Relaxed structures: VIr

In VIr, one Ir atom in 16 was replaced by Cd or Sn. All runs used one cell of 32 atoms, in which the atoms and the lattice relaxed.

VIr (P4/mmm), relaxed in HISS:
{"group": "P4/mmm", "cell": {"a": 2.712, "c": 3.616}, "sites": [["Ir", "1d", 0.5, 0.5, 0.5], ["V", "1a", 0, 0, 0]]}

Cd substituting for Ir in VIr (P4/mmm), 1 in 16, relaxed in r2SCAN:
{"group": "I4/mmm", "cell": {"a": 7.762, "c": 14.651}, "sites": [["Cd", "2b", 0, 0, 0.5], ["Ir", "2a", 0, 0, 0], ["Ir", "4c", 0, 0.5, 0], ["Ir", "4d", 0, 0.5, 0.25], ["Ir", "4e", 0, 0, 0.2658], ["Ir", "8f", 0.25, 0.25, 0.25], ["Ir", "8h", 0.2488, 0.2488, 0], ["V", "16n", 0, 0.2378, 0.1269], ["V", "16n", 0, 0.2672, 0.3733]]}

Cd substituting for Ir in VIr (P4/mmm), 1 in 16, relaxed in PBEsol:
{"group": "I4/mmm", "cell": {"a": 7.707, "c": 14.635}, "sites": [["Cd", "2b", 0, 0, 0.5], ["Ir", "2a", 0, 0, 0], ["Ir", "4c", 0, 0.5, 0], ["Ir", "4d", 0, 0.5, 0.25], ["Ir", "4e", 0, 0, 0.2621], ["Ir", "8f", 0.25, 0.25, 0.25], ["Ir", "8h", 0.2488, 0.2488, 0], ["V", "16n", 0, 0.2401, 0.1265], ["V", "16n", 0, 0.2654, 0.3731]]}

Cd substituting for Ir in VIr (P4/mmm), 1 in 16, relaxed in HSE06:
{"group": "I4/mmm", "cell": {"a": 7.742, "c": 14.555}, "sites": [["Cd", "2b", 0, 0, 0.5], ["Ir", "2a", 0, 0, 0], ["Ir", "4c", 0, 0.5, 0], ["Ir", "4d", 0, 0.5, 0.25], ["Ir", "4e", 0, 0, 0.2722], ["Ir", "8f", 0.25, 0.25, 0.25], ["Ir", "8h", 0.249, 0.249, 0], ["V", "16n", 0, 0.2325, 0.1273], ["V", "16n", 0, 0.2703, 0.3737]]}

Cd substituting for Ir in VIr (P4/mmm), 1 in 16, relaxed in HISS:
{"group": "I4/mmm", "cell": {"a": 7.754, "c": 14.411}, "sites": [["Cd", "2b", 0, 0, 0.5], ["Ir", "2a", 0, 0, 0], ["Ir", "4c", 0, 0.5, 0], ["Ir", "4d", 0, 0.5, 0.25], ["Ir", "4e", 0, 0, 0.2764], ["Ir", "8f", 0.25, 0.25, 0.25], ["Ir", "8h", 0.2493, 0.2493, 0], ["V", "16n", 0, 0.2287, 0.1273], ["V", "16n", 0, 0.2703, 0.3742]]}

Sn substituting for Ir in VIr (P4/mmm), 1 in 16, relaxed in r2SCAN:
{"group": "I4/mmm", "cell": {"a": 7.742, "c": 14.766}, "sites": [["Ir", "2a", 0, 0, 0], ["Ir", "4c", 0, 0.5, 0], ["Ir", "4d", 0, 0.5, 0.25], ["Ir", "4e", 0, 0, 0.2644], ["Ir", "8f", 0.25, 0.25, 0.25], ["Ir", "8h", 0.2486, 0.2486, 0], ["Sn", "2b", 0, 0, 0.5], ["V", "16n", 0, 0.2386, 0.1264], ["V", "16n", 0, 0.2679, 0.3718]]}

Sn substituting for Ir in VIr (P4/mmm), 1 in 16, relaxed in PBEsol:
{"group": "I4/mmm", "cell": {"a": 7.689, "c": 14.744}, "sites": [["Ir", "2a", 0, 0, 0], ["Ir", "4c", 0, 0.5, 0], ["Ir", "4d", 0, 0.5, 0.25], ["Ir", "4e", 0, 0, 0.261], ["Ir", "8f", 0.25, 0.25, 0.25], ["Ir", "8h", 0.2483, 0.2483, 0], ["Sn", "2b", 0, 0, 0.5], ["V", "16n", 0, 0.2408, 0.1262], ["V", "16n", 0, 0.2661, 0.3718]]}

Sn substituting for Ir in VIr (P4/mmm), 1 in 16, relaxed in HSE06:
{"group": "I4/mmm", "cell": {"a": 7.722, "c": 14.668}, "sites": [["Ir", "2a", 0, 0, 0], ["Ir", "4c", 0, 0.5, 0], ["Ir", "4d", 0, 0.5, 0.25], ["Ir", "4e", 0, 0, 0.272], ["Ir", "8f", 0.25, 0.25, 0.25], ["Ir", "8h", 0.2492, 0.2492, 0], ["Sn", "2b", 0, 0, 0.5], ["V", "16n", 0, 0.2331, 0.1267], ["V", "16n", 0, 0.2719, 0.3721]]}

Sn substituting for Ir in VIr (P4/mmm), 1 in 16, relaxed in HISS:
{"group": "I4/mmm", "cell": {"a": 7.732, "c": 14.521}, "sites": [["Ir", "2a", 0, 0, 0], ["Ir", "4c", 0, 0.5, 0], ["Ir", "4d", 0, 0.5, 0.25], ["Ir", "4e", 0, 0, 0.2763], ["Ir", "8f", 0.25, 0.25, 0.25], ["Ir", "8h", 0.2499, 0.2499, 0], ["Sn", "2b", 0, 0, 0.5], ["V", "16n", 0, 0.2296, 0.1269], ["V", "16n", 0, 0.2724, 0.3726]]}
